SiMoN2Cl4 (Amm2)

This crystal was built from GeMoN2F4 (Cm; itself made from PNF2 by substitution) by replacing Ge by Si, then replacing F by Cl.

VASP relaxed the cell in rev-vdW-DF2, with PBE PAW potentials (N, Si, Cl, Mo_sv), a 520 eV cutoff, Gaussian smearing of 0.02 eV. That geometry also served for the hybrid HSE06@PBE (GPAW) and GLLB-SC (GPAW).

Computing times, on virtual CPUs of a shared server
Method | k-points | One run
rev-vdW-DF2 (VASP) | 6×6×4 | not given
GLLB-SC (GPAW) | 6×6×4 | 3.5 min on 2 CPUs
HSE06@PBE (GPAW) | 3×3×3 | 2 min on 4 CPUs
One run is the wall time to compute the 8-atom cell from scratch, at fixed geometry with those k-points, plus any analysis of its bands, orbitals and charges, which differs between methods.

The cell's proportions changed by 32% as it relaxed. The HSE06@PBE k-mesh misses a band edge, which was reached by a step of 0.09 eV along the rev-vdW-DF2 bands.

The crystal is orthorhombic (Amm2). Its primitive cell in JSON:
{"lattice_angstrom": [[3.3014, -5.3799, -0.0001], [3.3014, 5.3799, -0.0001], [0.0002, 0.0, 5.67]], "species": ["N", "N", "Cl", "Cl", "Cl", "Cl", "Si", "Mo"], "fractional": [[0.0025, 0.0025, 0.7319], [0.0025, 0.0025, 0.2236], [0.1779, 0.4872, 0.9777], [0.8362, 0.4888, 0.4777], [0.4872, 0.1779, 0.9777], [0.4888, 0.8362, 0.4777], [0.1537, 0.1537, 0.9777], [0.8512, 0.8512, 0.4777]]}

Property | Method and value
Band gap (eV) | rev-vdW-DF2 gives 1.75, HSE06@PBE gives 3.07, GLLB-SC gives 3.14
Volume per atom (Å³) | rev-vdW-DF2 gives 25.18
Harmonic-mean electron mass (m_e) | GLLB-SC gives 1.515
Harmonic-mean hole mass (m_e) | GLLB-SC gives 1.67

In rev-vdW-DF2 the gap is indirect; the valence edge is mainly N p and Cl p; the conduction edge is mainly Mo d. Local-orbital LDA in the program GPAW disagrees on the harmonic-mean hole mass, giving 1.15 m_e.